Relaxed structures: SrCa2Pd2

One point defect at a time was put into SrCa2Pd2: Ca vacancy; Sr vacancy; Pd vacancy. The perfect cell has 30 atoms. Its lattice was held, and the atoms relaxed.

SrCa2Pd2 (P4/mbm), relaxed in r2SCAN+D3(BJ):
{"group": "P4/mbm", "cell": {"a": 7.917, "c": 4.154}, "sites": [["Ca", "4h", 0.1565, 0.6565, 0.5], ["Pd", "4g", 0.1258, 0.3742, 0], ["Sr", "2a", 0, 0, 0]]}

A neutral Ca vacancy in SrCa2Pd2 (P4/mbm), 30-atom cell, relaxed in r2SCAN:
{"group": "Amm2", "cell": {"a": 12.601, "b": 11.285, "c": 11.285}, "sites": [["Ca", "2a", 0, 0, 0.3763], ["Ca", "4c", 0.3298, 0, 0.3333], ["Ca", "4c", 0.3401, 0, 0.6486], ["Ca", "4d", 0, 0.151, 0.004], ["Ca", "8f", 0.3328, 0.1569, 0.0021], ["Pd", "2b", 0.5, 0, 0.124], ["Pd", "2b", 0.5, 0, 0.8728], ["Pd", "4c", 0.1579, 0, 0.1401], ["Pd", "4c", 0.1772, 0, 0.894], ["Pd", "4e", 0.5, 0.1256, 0.497], ["Pd", "8f", 0.1814, 0.1307, 0.4874], ["Sr", "4e", 0.5, 0.25, 0.2514], ["Sr", "8f", 0.1581, 0.2284, 0.7441]]}

A neutral Ca vacancy in SrCa2Pd2 (P4/mbm), 30-atom cell, relaxed in PBEsol:
{"group": "Amm2", "cell": {"a": 12.347, "b": 11.179, "c": 11.179}, "sites": [["Ca", "2a", 0, 0, 0.3751], ["Ca", "4c", 0.3309, 0, 0.3335], ["Ca", "4c", 0.339, 0, 0.6499], ["Ca", "4d", 0, 0.1521, 0.003], ["Ca", "8f", 0.3331, 0.1568, 0.0025], ["Pd", "2b", 0.5, 0, 0.1253], ["Pd", "2b", 0.5, 0, 0.8725], ["Pd", "4c", 0.1573, 0, 0.1398], ["Pd", "4c", 0.1774, 0, 0.8916], ["Pd", "4e", 0.5, 0.1263, 0.4975], ["Pd", "8f", 0.1817, 0.1312, 0.4876], ["Sr", "4e", 0.5, 0.2494, 0.7516], ["Sr", "8f", 0.158, 0.2299, 0.7442]]}

A neutral Ca vacancy in SrCa2Pd2 (P4/mbm), 30-atom cell, relaxed in r2SCAN+D3(BJ):
{"group": "Amm2", "cell": {"a": 12.461, "b": 11.196, "c": 11.196}, "sites": [["Ca", "2a", 0, 0, 0.3742], ["Ca", "4c", 0.3298, 0, 0.3335], ["Ca", "4c", 0.3391, 0, 0.6502], ["Ca", "4d", 0, 0.1519, 0.0033], ["Ca", "8f", 0.3327, 0.1574, 0.0023], ["Pd", "2b", 0.5, 0, 0.1252], ["Pd", "2b", 0.5, 0, 0.8721], ["Pd", "4c", 0.1574, 0, 0.1409], ["Pd", "4c", 0.1773, 0, 0.8918], ["Pd", "4e", 0.5, 0.1264, 0.4976], ["Pd", "8f", 0.1799, 0.1315, 0.4877], ["Sr", "4e", 0.5, 0.2499, 0.2516], ["Sr", "8f", 0.1574, 0.2288, 0.7438]]}

A neutral Sr vacancy in SrCa2Pd2 (P4/mbm), 30-atom cell, relaxed in r2SCAN:
{"group": "P4/m", "cell": {"a": 7.98, "c": 12.601}, "sites": [["Ca", "4k", 0.1615, 0.6503, 0.5], ["Ca", "8l", 0.145, 0.674, 0.1556], ["Pd", "4j", 0.1372, 0.3902, 0], ["Pd", "8l", 0.1227, 0.3758, 0.3261], ["Sr", "1c", 0.5, 0.5, 0], ["Sr", "2g", 0, 0, 0.3392], ["Sr", "2h", 0.5, 0.5, 0.3217]]}

A neutral Sr vacancy in SrCa2Pd2 (P4/mbm), 30-atom cell, relaxed in PBEsol:
{"group": "P4/m", "cell": {"a": 7.905, "c": 12.347}, "sites": [["Ca", "4k", 0.1618, 0.6503, 0.5], ["Ca", "8l", 0.1454, 0.675, 0.1562], ["Pd", "4j", 0.138, 0.3905, 0], ["Pd", "8l", 0.1238, 0.3753, 0.3266], ["Sr", "1c", 0.5, 0.5, 0], ["Sr", "2g", 0, 0, 0.34], ["Sr", "2h", 0.5, 0.5, 0.3211]]}

A neutral Sr vacancy in SrCa2Pd2 (P4/mbm), 30-atom cell, relaxed in r2SCAN+D3(BJ):
{"group": "P4/m", "cell": {"a": 7.917, "c": 12.461}, "sites": [["Ca", "4k", 0.1625, 0.6508, 0.5], ["Ca", "8l", 0.1451, 0.6753, 0.1555], ["Pd", "4j", 0.1376, 0.3881, 0], ["Pd", "8l", 0.124, 0.375, 0.3261], ["Sr", "1c", 0.5, 0.5, 0], ["Sr", "2g", 0, 0, 0.3392], ["Sr", "2h", 0.5, 0.5, 0.321]]}

A neutral Pd vacancy in SrCa2Pd2 (P4/mbm), 30-atom cell, relaxed in r2SCAN:
{"group": "Amm2", "cell": {"a": 12.601, "b": 11.285, "c": 11.285}, "sites": [["Ca", "2b", 0.5, 0, 0.3412], ["Ca", "2b", 0.5, 0, 0.6547], ["Ca", "4c", 0.1664, 0, 0.3406], ["Ca", "4c", 0.1765, 0, 0.6446], ["Ca", "4e", 0.5, 0.1542, 0.0009], ["Ca", "8f", 0.1688, 0.1578, 0.0048], ["Pd", "2a", 0, 0, 0.1352], ["Pd", "4c", 0.3261, 0, 0.8739], ["Pd", "4c", 0.3322, 0, 0.1255], ["Pd", "4d", 0, 0.1256, 0.5031], ["Pd", "8f", 0.3368, 0.1262, 0.4979], ["Sr", "4d", 0, 0.248, 0.7505], ["Sr", "8f", 0.334, 0.2489, 0.7516]]}

A neutral Pd vacancy in SrCa2Pd2 (P4/mbm), 30-atom cell, relaxed in PBEsol:
{"group": "Amm2", "cell": {"a": 12.347, "b": 11.179, "c": 11.179}, "sites": [["Ca", "2b", 0.5, 0, 0.341], ["Ca", "2b", 0.5, 0, 0.6555], ["Ca", "4c", 0.1667, 0, 0.3412], ["Ca", "4c", 0.1759, 0, 0.6458], ["Ca", "4e", 0.5, 0.1545, 0.0004], ["Ca", "8f", 0.1686, 0.1583, 0.0044], ["Pd", "2a", 0, 0, 0.1364], ["Pd", "4c", 0.3266, 0, 0.873], ["Pd", "4c", 0.3318, 0, 0.1257], ["Pd", "4d", 0, 0.1266, 0.503], ["Pd", "8f", 0.3366, 0.127, 0.498], ["Sr", "4d", 0, 0.2488, 0.7503], ["Sr", "8f", 0.334, 0.2492, 0.7512]]}

A neutral Pd vacancy in SrCa2Pd2 (P4/mbm), 30-atom cell, relaxed in r2SCAN+D3(BJ):
{"group": "Amm2", "cell": {"a": 12.461, "b": 11.196, "c": 11.196}, "sites": [["Ca", "2b", 0.5, 0, 0.3409], ["Ca", "2b", 0.5, 0, 0.6558], ["Ca", "4c", 0.1664, 0, 0.3407], ["Ca", "4c", 0.176, 0, 0.6459], ["Ca", "4e", 0.5, 0.1547, 0.0006], ["Ca", "8f", 0.1682, 0.1579, 0.0044], ["Pd", "2a", 0, 0, 0.1351], ["Pd", "4c", 0.3264, 0, 0.8726], ["Pd", "4c", 0.3323, 0, 0.1263], ["Pd", "4d", 0, 0.1268, 0.503], ["Pd", "8f", 0.3369, 0.1273, 0.498], ["Sr", "4d", 0, 0.2472, 0.7509], ["Sr", "8f", 0.3339, 0.2491, 0.7513]]}
